Relaxed structures: CaMoO4

In CaMoO4, a fraction x of the Mo atoms was replaced by Se. Every composition used one cell of 12 atoms with 2 of these sites, and the atoms and the lattice relaxed.

Ca2MoSeO8 (I-4), relaxed in PBEsol (VASP):
{"group": "I-4", "cell": {"a": 5.137, "c": 11.418}, "sites": [["Ca", "2a", 0, 0, 0], ["Ca", "2d", 0, 0.5, 0.75], ["Mo", "2b", 0, 0, 0.5], ["O", "8g", 0.1425, 0.2578, 0.582], ["O", "8g", 0.1484, 0.7272, 0.1692], ["Se", "2c", 0, 0.5, 0.25]]}

Ca2MoSeO8 (I-4), relaxed in LDA (GPAW):
{"group": "I-4", "cell": {"a": 5.062, "c": 11.198}, "sites": [["Ca", "2a", 0, 0, 0], ["Ca", "2d", 0, 0.5, 0.75], ["Mo", "2b", 0, 0, 0.5], ["O", "8g", 0.144, 0.2565, 0.5825], ["O", "8g", 0.1505, 0.7277, 0.1682], ["Se", "2c", 0, 0.5, 0.25]]}
